Crystal record: Co2CuIn (P3m1)

Co2CuIn was derived from Co2CuAl (P3m1; itself made from Al by substitution) by replacing Al by In.

How was it computed?
VASP relaxed the cell in PBE, with PBE PAW potentials (Co, Cu, In_d), a 500 eV cutoff, Gaussian smearing of 0.1 eV. A copy was also relaxed with the machine-learned potential PET-OMat-S.

Computing times, on virtual CPUs of a shared server
Method | k-points | One run
PBE (VASP) | 15×15×4 | 3.5 min on 1 CPU
LAK (VASP) | 15×15×4 | 7.3 min on 4 CPUs
PET-OMat-S | n/a | 1.1 s on 1 CPU
One run is the wall time to compute the 4-atom cell from scratch, at fixed geometry with those k-points, plus any analysis of its bands, orbitals and charges, which differs between methods.

A machine-learned potential finds that this structure, once disturbed, distorts and gains at least 162 meV per atom. The plasma energy is the unscreened one, from the bands' slopes on the Fermi surface, which was sampled on a fine grid of its own, and not on the k-mesh. It is not the plasmon's energy, which is shifted by transitions between bands. Among metals that have been measured, Drude fits to optical data mostly come within 10% of such values for simple and noble metals. They are up to about 40% lower for transition metals and their compounds, and lower still for strongly correlated ones. The mean over directions is a root mean square. Bulk Co2CuIn was computed with parallel spins. At its relaxed geometry under PBE, the lower of two antiparallel starts ends within 15 meV per magnetic atom, so the true order is left open.

Where are the atoms?
The crystal is trigonal (P3m1). Its primitive cell in JSON:
{"lattice_angstrom": [[2.8028, 0.0, 0.0], [-1.4014, 2.4273, 0.0], [0.0, 0.0, 8.4167]], "species": ["In", "Co", "Co", "Cu"], "fractional": [[0.0, 0.0, 0.4941], [0.0, 0.0, 0.01], [0.3333, 0.6667, 0.2224], [0.6667, 0.3333, 0.7735]]}

What does the calculation predict?
Property | PBE | PET-OMat-S
Formation energy (eV/atom) | 0.371 | 0.380
Spin moment per atom (μB) | 0.82 | n/a
Volume per atom (Å³) | 14.31 | 14.24
Drude plasma energy (mean over directions), in eV | 5.53 | n/a

It has no band gap in PBE, and the states at the Fermi level are mainly Co d.

What is known of its stability?
At 0 K, PET-OMat-S finds it unstable, with imaginary vibration in a supercell of 64 atoms (down to 45i cm⁻¹). In PBE it is unstable against its elements.